Computed properties of Ba4Li3AgP4 (Imm2)

Ba4Li3AgP4 was modelled from BaAgP (P63/mmc) by replacing 75% of the Ag by Li in an ordered pattern.

Method
HSE06: hybrid DFT (our DFT code), gave the structure
r2SCAN: meta-GGA DFT (our DFT code), relaxed for itself
MACE-MPA-0: machine-learned potential, relaxed for itself

Computing times, on virtual CPUs of a shared AMD EPYC server
Method | k-points | One run
HSE06 (our DFT code) | 4×4×4 | 1.9 min on 2 CPUs
r2SCAN (our DFT code) | 6×6×6 | 2.4 min on 1 CPU
SCAN0 (VASP) | 3×3×3 | not given
MACE-MPA-0 | n/a | under 1 s on 1 CPU
One run is the wall time to compute the 12-atom cell from scratch, at fixed geometry with those k-points, plus any analysis of its bands, orbitals and charges, which differs between methods. Semilocal runs correct the energies, forces and stresses of HSE06 (our DFT code) for a coarse k-mesh, and a single run's time leaves them out.

The formation energy's elemental references include orthorhombic P. The HSE06 k-mesh is coarse, which can put its gap about 0.05 eV off.

Structure
The crystal is orthorhombic (Imm2). Its primitive cell in POSCAR format:
Ba4Li3AgP4
1.0
-4.5003 0 0
0 7.7904 0
-2.2502 -3.8952 -8.7566
P Li Ag Ba
4 3 1 4
Direct
0.375 0.9538 0.25
0.875 0.463 0.25
0.6267 0.0399 0.7466
0.1233 0.5433 0.7534
0.126 0.2072 0.748
0.624 0.7092 0.752
0.875 0.7938 0.25
0.375 0.2907 0.25
0 0.0009 0
0.5012 0.4974 0.9976
0.2488 0.7498 0.5024
0.75 0.251 0.5

Properties
Property | Method and value
Band gap (eV) | HSE06 gives 1.39, r2SCAN gives 1.07
Formation energy (eV/atom) | HSE06 gives −1.001, r2SCAN gives −1.054, MACE-MPA-0 gives −0.874
Volume per atom (Å³) | HSE06 gives 25.58, r2SCAN gives 25.79, MACE-MPA-0 gives 25.72
Bulk modulus (GPa) | MACE-MPA-0 gives 46

In HSE06 the gap is indirect. SCAN0 typically makes a semiconductor's gap 0.7 eV too wide. The hybrid SCAN0 in the program VASP disagrees on the band gap, giving 2.26 eV. Local-orbital PBEsol in the program CP2K disagrees on the band gap, giving 0.63 eV.

Stability
At 0 K, HSE06 finds no imaginary vibration at the zone centre.